Relaxed structures: Na2BSO4F3

The amount of N in Na2BSO4F3 was varied, by putting it in place of one O atom (site 2 of 4) in cells of 66, 44 and 22 atoms. In each cell the atoms and the lattice relaxed.

Na2BSO4F3 (P-1), relaxed in HSE06:
{"group": "P-1", "cell": {"a": 6.657, "b": 6.668, "c": 6.693, "alpha": 68.14, "beta": 83.18, "gamma": 82.53}, "sites": [["B", "2i", 0.1168, 0.6475, 0.6521], ["F", "2i", 0.072, 0.4185, 0.2413], ["F", "2i", 0.0876, 0.8034, 0.4506], ["F", "2i", 0.2135, 0.7281, 0.7769], ["Na", "2i", 0.1542, 0.7781, 0.1139], ["Na", "2i", 0.4229, 0.2415, 0.2697], ["O", "2i", 0.1968, 0.1474, 0.9396], ["O", "2i", 0.2444, 0.4644, 0.6144], ["O", "2i", 0.4498, 0.1385, 0.6499], ["O", "2i", 0.496, 0.3347, 0.8795], ["S", "2i", 0.3513, 0.2613, 0.7791]]}

Na2BSO4F3 (P-1), relaxed in r2SCAN:
{"group": "P-1", "cell": {"a": 6.567, "b": 6.573, "c": 6.595, "alpha": 83.87, "beta": 66.88, "gamma": 83.19}, "sites": [["B", "2i", 0.3398, 0.8852, 0.3561], ["F", "2i", 0.1784, 0.9203, 0.563], ["F", "2i", 0.2591, 0.782, 0.2317], ["F", "2i", 0.4107, 0.0741, 0.2405], ["Na", "2i", 0.2261, 0.8487, 0.8895], ["Na", "2i", 0.2391, 0.4161, 0.2646], ["O", "2i", 0.1435, 0.451, 0.6464], ["O", "2i", 0.1487, 0.2021, 0.9465], ["O", "2i", 0.35, 0.5029, 0.8707], ["O", "2i", 0.4743, 0.2393, 0.6043], ["S", "2i", 0.2689, 0.3541, 0.7752]]}

Na2BSO4F3 (P-1), relaxed in HISS:
{"group": "P-1", "cell": {"a": 6.627, "b": 6.638, "c": 6.666, "alpha": 67.89, "beta": 83.26, "gamma": 82.46}, "sites": [["B", "2i", 0.1161, 0.6492, 0.6501], ["F", "2i", 0.0723, 0.4177, 0.2419], ["F", "2i", 0.0854, 0.8051, 0.4476], ["F", "2i", 0.2131, 0.7307, 0.7742], ["Na", "2i", 0.154, 0.7784, 0.1116], ["Na", "2i", 0.4233, 0.2408, 0.269], ["O", "2i", 0.1984, 0.148, 0.9384], ["O", "2i", 0.2444, 0.4655, 0.6145], ["O", "2i", 0.4503, 0.14, 0.6496], ["O", "2i", 0.4963, 0.3355, 0.8781], ["S", "2i", 0.3519, 0.2625, 0.7781]]}

N substituting for O (site 2 of 4) in Na2BSO4F3 (P-1), 6.25% N, spin-polarized, relaxed in HSE06:
44
Lattice="-4.0668 0.3917 6.2463 5.962 -6.5656 -0.1158 3.3527 7.0707 6.1927" pbc="T T T"
Na 4.888 -5.493 0.624
F 2.236 -1.304 1.351
B 3.173 -0.595 2.11
O 4.396 -1.4 2.312
F -0.058 0.786 2.8
F 2.681 -0.33 3.372
O 4.173 -4.71 3.723
O 2.247 -3.366 3.971
N 2.909 3.285 4.024
B -0.564 1.052 4.056
Na 6.653 -2.397 4.431
Na 0.008 -2.478 4.503
F 5.865 -0.122 4.626
F -0.875 -0.155 4.707
S 3.328 -3.934 4.752
F 0.361 1.76 4.828
S 4.093 2.666 4.783
O 4.187 -2.913 5.352
Na 3.704 -0.629 5.431
O 4.955 3.697 5.365
O 2.871 -4.879 5.762
O 3.623 1.698 5.768
O 1.631 -0.828 6.518
O 2.38 5.801 6.585
O 0.3 -2.791 6.911
Na 1.547 1.526 6.899
O 1.06 3.824 6.962
S 1.168 -1.781 7.519
F 4.88 -0.858 7.502
F 6.114 1.054 7.633
S 1.917 4.837 7.573
F -0.592 1.002 7.7
Na 5.258 3.395 7.828
Na -1.491 3.319 7.87
O 2.245 -2.362 8.294
B 5.807 -0.159 8.279
O 2.998 4.26 8.352
O 1.067 5.602 8.61
F 2.606 1.205 8.955
F 5.304 0.101 9.538
O 0.893 2.28 10.011
B 2.112 1.475 10.216
F 3.046 2.18 10.98
Na 0.348 6.407 11.723

N substituting for O (site 2 of 4) in Na2BSO4F3 (P-1), 6.25% N, spin-polarized, relaxed in PBEsol:
44
Lattice="-4.0318 0.4046 6.1932 5.9549 -6.5666 -0.0998 3.3281 7.0384 6.1597" pbc="T T T"
Na 4.87 -5.499 0.627
F 2.213 -1.335 1.356
B 3.148 -0.61 2.119
O 4.38 -1.405 2.346
F -0.025 0.771 2.751
F 2.643 -0.327 3.382
O 4.185 -4.715 3.672
O 2.256 -3.346 3.95
B -0.538 1.055 4.009
N 2.895 3.291 4.015
Na 6.65 -2.386 4.423
Na 0.039 -2.434 4.478
F 5.858 -0.136 4.616
S 3.351 -3.926 4.728
F -0.847 -0.152 4.682
S 4.085 2.663 4.747
F 0.389 1.776 4.781
O 4.234 -2.903 5.324
O 4.985 3.685 5.333
Na 3.713 -0.64 5.4
O 2.899 -4.877 5.754
O 3.628 1.684 5.756
O 1.63 -0.835 6.453
O 2.348 5.775 6.524
O 0.287 -2.808 6.88
Na 1.541 1.511 6.853
O 1.016 3.786 6.929
S 1.178 -1.791 7.477
F 4.855 -0.896 7.472
S 1.895 4.805 7.532
F -0.585 1 7.635
F 6.086 1.031 7.59
Na -1.468 3.286 7.821
Na 5.243 3.334 7.791
O 2.27 -2.376 8.251
B 5.78 -0.184 8.254
O 2.993 4.224 8.308
O 1.054 5.585 8.595
F 2.645 1.182 8.869
F 5.265 0.094 9.514
O 0.913 2.269 9.899
B 2.14 1.473 10.13
F 3.074 2.193 10.895
Na 0.362 6.386 11.644

N substituting for O (site 2 of 4) in Na2BSO4F3 (P-1), 6.25% N, spin-polarized, relaxed in r2SCAN:
44
Lattice="-3.9381 0.3775 6.0447 5.925 -6.5337 -0.0003 3.3308 6.9292 6.0406" pbc="T T T"
Na 4.829 -5.483 0.689
F 2.173 -1.35 1.398
B 3.096 -0.611 2.149
O 4.341 -1.382 2.38
F 0.062 0.708 2.644
F 2.599 -0.32 3.408
O 4.234 -4.758 3.651
O 2.318 -3.375 3.894
B -0.448 1 3.897
N 2.922 3.207 3.932
Na 0.14 -2.418 4.44
Na 6.666 -2.404 4.45
F -0.747 -0.196 4.586
F 5.897 -0.199 4.588
S 3.411 -3.936 4.674
F 0.465 1.734 4.661
S 4.115 2.592 4.676
O 4.295 -2.907 5.235
O 5.011 3.624 5.221
Na 3.764 -0.664 5.36
O 2.964 -4.849 5.727
O 3.661 1.651 5.708
O 1.668 -0.906 6.344
O 2.352 5.654 6.385
Na 1.563 1.438 6.734
O 0.324 -2.846 6.825
O 1.019 3.694 6.832
S 1.218 -1.827 7.392
F 4.841 -0.958 7.431
S 1.901 4.713 7.41
F -0.556 0.961 7.5
F 6.057 0.966 7.512
Na -1.44 3.19 7.609
Na 5.202 3.208 7.648
O 2.307 -2.398 8.165
B 5.759 -0.233 8.199
O 2.993 4.142 8.185
O 1.069 5.517 8.446
F 2.756 1.075 8.679
F 5.254 0.06 9.454
O 1.02 2.144 9.703
B 2.258 1.372 9.937
F 3.18 2.107 10.691
Na 0.475 6.269 11.418

N substituting for O (site 2 of 4) in Na2BSO4F3 (P-1), 6.25% N, spin-polarized, relaxed in HISS:
44
Lattice="-4.0348 0.3783 6.2024 5.9319 -6.5317 -0.092 3.3576 7.0323 6.1568" pbc="T T T"
Na 4.861 -5.467 0.626
F 2.221 -1.294 1.367
B 3.16 -0.588 2.12
O 4.375 -1.393 2.312
F -0.047 0.764 2.764
F 2.676 -0.316 3.38
O 4.169 -4.693 3.719
O 2.254 -3.354 3.955
B -0.545 1.036 4.018
N 2.917 3.268 4
Na 6.635 -2.392 4.431
Na 0.022 -2.476 4.486
F 5.853 -0.125 4.609
S 3.328 -3.918 4.73
F -0.856 -0.165 4.673
F 0.381 1.741 4.784
S 4.095 2.652 4.76
O 4.18 -2.903 5.325
O 4.945 3.679 5.336
Na 3.704 -0.627 5.426
O 2.871 -4.851 5.737
O 3.624 1.694 5.737
O 1.638 -0.842 6.497
O 2.388 5.758 6.555
Na 1.556 1.508 6.848
O 0.313 -2.788 6.888
O 1.075 3.797 6.927
S 1.175 -1.786 7.492
F 4.868 -0.858 7.489
S 1.925 4.802 7.536
F 6.105 1.044 7.612
F -0.572 0.989 7.662
Na -1.472 3.294 7.81
Na 5.248 3.371 7.787
O 2.243 -2.366 8.261
B 5.796 -0.162 8.261
O 2.998 4.228 8.308
O 1.078 5.563 8.558
F 2.618 1.178 8.892
F 5.301 0.102 9.517
O 0.921 2.258 9.957
B 2.132 1.452 10.151
F 3.068 2.155 10.909
Na 0.383 6.365 11.666

N substituting for O (site 2 of 4) in Na2BSO4F3 (P-1), 12.5% N, spin-polarized, relaxed in HSE06:
22
Lattice="6.7162 0.0208 -0.0606 0.6958 6.6308 0.0289 2.654 0.4307 6.1724" pbc="T T T"
O 6.423 5.394 0.338
Na 5.633 1.119 0.686
O 5.095 3.423 0.725
S 5.959 4.434 1.332
F 2.962 5.31 1.38
F 3.498 0.591 1.483
Na 2.589 2.935 1.644
O 7.038 3.854 2.107
B 3.891 6.01 2.156
O 5.114 5.206 2.368
F 6.71 0.792 2.738
F 3.39 6.264 3.418
O 4.982 1.854 3.784
B 6.206 1.053 3.997
N 2.931 3.258 4.034
Na 7.427 4.199 4.48
F 6.586 6.475 4.673
F 7.129 1.758 4.772
S 4.116 2.64 4.794
O 4.977 3.678 5.367
Na 4.422 5.976 5.48
O 3.648 1.682 5.79

N substituting for O (site 2 of 4) in Na2BSO4F3 (P-1), 12.5% N, spin-polarized, relaxed in PBEsol:
22
Lattice="6.6814 -0.005 -0.0425 0.6669 6.6063 0.0356 2.6551 0.4234 6.1355" pbc="T T T"
O 6.353 5.353 0.334
Na 5.589 1.092 0.695
O 5.014 3.369 0.748
S 5.9 4.388 1.348
F 2.904 5.257 1.388
F 3.466 0.579 1.472
Na 2.573 2.886 1.657
O 6.995 3.804 2.121
B 3.831 5.97 2.169
O 5.061 5.174 2.408
F 6.712 0.754 2.705
F 3.316 6.242 3.431
O 4.968 1.83 3.727
B 6.198 1.036 3.965
N 2.918 3.264 4.029
Na 7.404 4.192 4.474
F 7.123 1.755 4.74
F 6.548 6.434 4.67
S 4.108 2.634 4.762
O 5.006 3.661 5.341
Na 4.397 5.936 5.451
O 3.652 1.662 5.778

N substituting for O (site 2 of 4) in Na2BSO4F3 (P-1), 12.5% N, spin-polarized, relaxed in r2SCAN:
22
Lattice="6.6228 -0.037 0.0266 0.6295 6.5507 -0.0052 2.6927 0.3637 6.0487" pbc="T T T"
O 6.263 5.256 0.343
Na 5.519 1.044 0.729
O 4.927 3.299 0.802
S 5.812 4.32 1.375
F 2.827 5.177 1.391
F 3.402 0.558 1.484
Na 2.491 2.799 1.585
O 6.902 3.749 2.15
B 3.741 5.908 2.161
O 4.981 5.132 2.407
F 6.744 0.671 2.663
F 3.232 6.19 3.418
O 4.987 1.718 3.674
B 6.231 0.952 3.919
N 2.95 3.166 3.936
Na 7.403 4.114 4.464
F 6.559 6.304 4.596
F 7.138 1.687 4.688
S 4.143 2.553 4.682
O 5.035 3.592 5.217
Na 4.419 5.842 5.366
O 3.691 1.621 5.723

N substituting for O (site 2 of 4) in Na2BSO4F3 (P-1), 12.5% N, spin-polarized, relaxed in HISS:
22
Lattice="6.6847 0.0248 -0.045 0.6966 6.6014 0.0198 2.6559 0.4205 6.1451" pbc="T T T"
O 6.396 5.363 0.352
Na 5.607 1.114 0.68
O 5.074 3.409 0.733
S 5.932 4.412 1.338
F 2.945 5.289 1.389
F 3.485 0.59 1.491
Na 2.573 2.92 1.625
O 7.003 3.832 2.106
B 3.877 5.986 2.158
O 5.091 5.179 2.36
F 6.688 0.776 2.719
F 3.384 6.246 3.418
O 4.976 1.844 3.773
B 6.192 1.042 3.976
N 2.937 3.239 4.007
Na 7.405 4.174 4.47
F 6.572 6.441 4.647
F 7.118 1.744 4.744
S 4.116 2.626 4.769
O 4.965 3.661 5.333
Na 4.423 5.949 5.469
O 3.65 1.679 5.76
